RuRhCo (Pmm2)

This crystal was modelled from RuIrCo (Pmm2; itself made from Ir by substitution) by replacing Ir by Rh.

VASP relaxed the cell in r2SCAN, with PBE PAW potentials (Co, Ru_pv, Rh_pv), a 500 eV cutoff, Gaussian smearing of 0.1 eV. A copy was also relaxed with PBEsol (VASP) and the machine-learned potential PET-OMat-S.

Computing times, on virtual CPUs of a shared Intel Xeon server
Method | k-points | One run
r2SCAN (VASP) | 14×10×5 | not given
PBEsol (VASP) | 14×10×5 | not given
PET-OMat-S | n/a | under 1 s on 1 CPU
PBEsol+DMFT (w2dynamics) | 14×10×4 | 20 min on 16 CPUs
One run is the wall time to compute the 6-atom cell from scratch, at fixed geometry with those k-points, plus any analysis of its bands, orbitals and charges, which differs between methods. DMFT's k-points and times are for primitive cells, which can have fewer atoms, and one run covers its bands and all the iterations of its loop.

r2SCAN tends to overstate a metal's moments. Optical values are for the mean permittivity over polarisations, from direct transitions, broadened by 0.1 eV or more, and lack excitons, local fields and phonons. They have a k-mesh of their own (22×16×8), which can leave them a few per cent off. Free electrons have Gaussian fillings of 0.2 eV here, and an assumed damping of 0.1 eV. In tests on known metals, the reflectance of orange or red light was typically 5 points off, but up to 30 in coloured ones such as copper and gold. The spins were started parallel, and another order may lie lower.

The crystal is orthorhombic (Pmm2). Its primitive cell in JSON:
{"lattice_angstrom": [[2.6728, 0.0, 0.0], [0.0, 3.6726, 0.0], [0.0, 0.0, 7.9565]], "species": ["Co", "Co", "Ru", "Ru", "Rh", "Rh"], "fractional": [[0.5, 0.5, 0.1711], [0.5, 0.5, 0.4955], [0.0, 0.0, 0.001], [0.5, 0.5, 0.8415], [0.0, 0.0, 0.3297], [0.0, 0.0, 0.6612]]}

Formation energy (eV/atom): r2SCAN gives 0.088, PBEsol gives 0.102, PET-OMat-S gives 0.105
Spin moment per atom (μB): r2SCAN gives 0.87, PBEsol gives 0.51
Volume per atom (Å³): r2SCAN gives 13.02, PBEsol gives 12.50, PET-OMat-S gives 12.98
Reflectance at 589 nm (%): r2SCAN gives 75.3, PBEsol gives 77.4
Refractive index at 589 nm: r2SCAN gives 3.16, PBEsol gives 2.97

It has no band gap in r2SCAN, and the states at the Fermi level are mainly Co d, Ru d and Rh d. Dynamical mean-field theory (PBEsol+DMFT in w2dynamics; U = 7.3 eV and J = 0.88 eV on Co d; U = 4.5 eV and J = 0.67 eV on Rh d; U = 4.7 eV and J = 0.62 eV on Ru d) describes the paramagnet at 600 K. Such results depend on U and J. The paramagnet is a Fermi liquid. It has a mass enhancement of 1.8 and unscreened d moments of up to 0.9 μB.

At 0 K, PET-OMat-S finds no imaginary vibration in a supercell of 48 atoms. In r2SCAN it is unstable against its elements.